Crystal record: Ti6CN5 (P-62m)

Ti6CN5 was derived from Mo6CN5 (P-62m; itself made from MoN by substitution) by replacing Mo by Ti.

Method
Structure relaxed by PBE in the program VASP. Relaxed separately: the machine-learned potential SevenNet-0.

Computing times, on virtual CPUs of a shared server
Method | k-points | One run
PBE (VASP) | 8×8×6 | 4.3 min on 1 CPU
SevenNet-0 | n/a | under 1 s on 1 CPU
One run is the wall time to compute the 12-atom cell from scratch, at fixed geometry with those k-points, plus any analysis of its bands, orbitals and charges, which differs between methods.

The density of states is a broadened average over interpolated bands, and can be 20% or more from the value at the Fermi level itself. The formation energy's elemental references include diamond-cubic C.

Structure
The crystal is hexagonal (P-62m). Its primitive cell in extended XYZ format, in Å:
12
Lattice="2.5954 4.4954 0 2.5954 -4.4954 0 0 0 -5.1822" pbc="T T T"
C 0 0 0
N 0.859 1.488 -2.591
N 0.859 -1.488 -2.591
N 2.595 1.498 0
N 3.473 0 -2.591
N 2.595 -1.498 0
Ti 1.738 -3.01 -1.294
Ti 1.738 -3.01 -3.889
Ti 1.738 3.01 -1.294
Ti 1.738 3.01 -3.889
Ti 1.715 0 -1.294
Ti 1.715 0 -3.889

Stability
At 0 K, SevenNet-0 finds no imaginary vibration at the zone centre.

Properties
Property | Method and value
Formation energy (eV/atom) | PBE gives −1.354, SevenNet-0 gives −1.415
Volume per atom (Å³) | PBE gives 10.08, SevenNet-0 gives 10.03
Bulk modulus (GPa) | SevenNet-0 gives 257
Density of states within 0.4 eV of E_F (states/eV per atom) | PBE gives 0.39

It has no band gap in PBE, and the states at the Fermi level are mainly Ti d.